Relaxed structures: V5Si3

In V5Si3, one V atom in 20 (15-fold site) was replaced by Ti or Nb. All runs used one cell of 32 atoms, in which the atoms and the lattice relaxed.

V5Si3 (P63/mcm), spin-polarized, relaxed in r2SCAN:
{"group": "P6_3/mcm", "cell": {"a": 7.105, "c": 4.801}, "sites": [["Si", "6g", 0, 0.3954, 0.75], ["V", "4d", "1/3", "2/3", 0], ["V", "6g", 0, 0.2462, 0.25]]}

Ti substituting for V (15-fold site) in V5Si3 (P63/mcm), 1 in 20, spin-polarized, relaxed in r2SCAN (doubtful):
{"group": "Amm2", "cell": {"a": 9.622, "b": 12.47, "c": 7.036}, "sites": [["Si", "2a", 0, 0, 0.6152], ["Si", "2b", 0.5, 0, 0.5925], ["Si", "4c", 0.2485, 0, 0.3995], ["Si", "4d", 0, 0.1992, 0.2023], ["Si", "4e", 0.5, 0.199, 0.1911], ["Si", "8f", 0.2488, 0.1985, 0.8017], ["Ti", "2b", 0.5, 0, 0.2094], ["V", "2a", 0, 0, 0.2532], ["V", "4c", 0.2662, 0, 0.7771], ["V", "4d", 0, 0.125, 0.8842], ["V", "4e", 0.5, 0.1256, 0.8647], ["V", "8f", 0.1245, 0.1654, 0.5021], ["V", "8f", 0.2423, 0.1232, 0.123], ["V", "8f", 0.3747, 0.1662, 0.4961]]}

Ti substituting for V (15-fold site) in V5Si3 (P63/mcm), 1 in 20, spin-polarized, relaxed in PBEsol:
{"group": "Amm2", "cell": {"a": 9.571, "b": 12.4, "c": 6.977}, "sites": [["Si", "2a", 0, 0, 0.613], ["Si", "2b", 0.5, 0, 0.5943], ["Si", "4c", 0.2476, 0, 0.3996], ["Si", "4d", 0, 0.1986, 0.2014], ["Si", "4e", 0.5, 0.1993, 0.192], ["Si", "8f", 0.2493, 0.1989, 0.8018], ["Ti", "2b", 0.5, 0, 0.2046], ["V", "2a", 0, 0, 0.2497], ["V", "4c", 0.2662, 0, 0.7822], ["V", "4d", 0, 0.1251, 0.8825], ["V", "4e", 0.5, 0.1257, 0.8662], ["V", "8f", 0.1243, 0.1657, 0.5021], ["V", "8f", 0.2432, 0.1226, 0.1218], ["V", "8f", 0.3747, 0.1656, 0.497]]}

Nb substituting for V (15-fold site) in V5Si3 (P63/mcm), 1 in 20, spin-polarized, relaxed in r2SCAN (doubtful):
{"group": "Amm2", "cell": {"a": 9.627, "b": 12.506, "c": 7.024}, "sites": [["Nb", "2b", 0.5, 0, 0.2013], ["Si", "2a", 0, 0, 0.6152], ["Si", "2b", 0.5, 0, 0.5916], ["Si", "4c", 0.2474, 0, 0.4], ["Si", "4d", 0, 0.1998, 0.203], ["Si", "4e", 0.5, 0.2021, 0.191], ["Si", "8f", 0.2488, 0.1983, 0.8019], ["V", "2a", 0, 0, 0.2511], ["V", "4c", 0.2679, 0, 0.779], ["V", "4d", 0, 0.1244, 0.8855], ["V", "4e", 0.5, 0.1246, 0.8656], ["V", "8f", 0.1246, 0.1652, 0.5023], ["V", "8f", 0.2418, 0.1243, 0.124], ["V", "8f", 0.3741, 0.1657, 0.495]]}

Nb substituting for V (15-fold site) in V5Si3 (P63/mcm), 1 in 20, spin-polarized, relaxed in PBEsol:
{"group": "Amm2", "cell": {"a": 9.583, "b": 12.432, "c": 6.968}, "sites": [["Nb", "2b", 0.5, 0, 0.1996], ["Si", "2a", 0, 0, 0.6118], ["Si", "2b", 0.5, 0, 0.595], ["Si", "4c", 0.2461, 0, 0.3996], ["Si", "4d", 0, 0.1993, 0.2021], ["Si", "4e", 0.5, 0.2028, 0.1922], ["Si", "8f", 0.2492, 0.1983, 0.8021], ["V", "2a", 0, 0, 0.2451], ["V", "4c", 0.2668, 0, 0.7817], ["V", "4d", 0, 0.1241, 0.8838], ["V", "4e", 0.5, 0.1248, 0.8684], ["V", "8f", 0.1245, 0.1656, 0.5023], ["V", "8f", 0.2431, 0.1242, 0.1232], ["V", "8f", 0.374, 0.165, 0.4956]]}
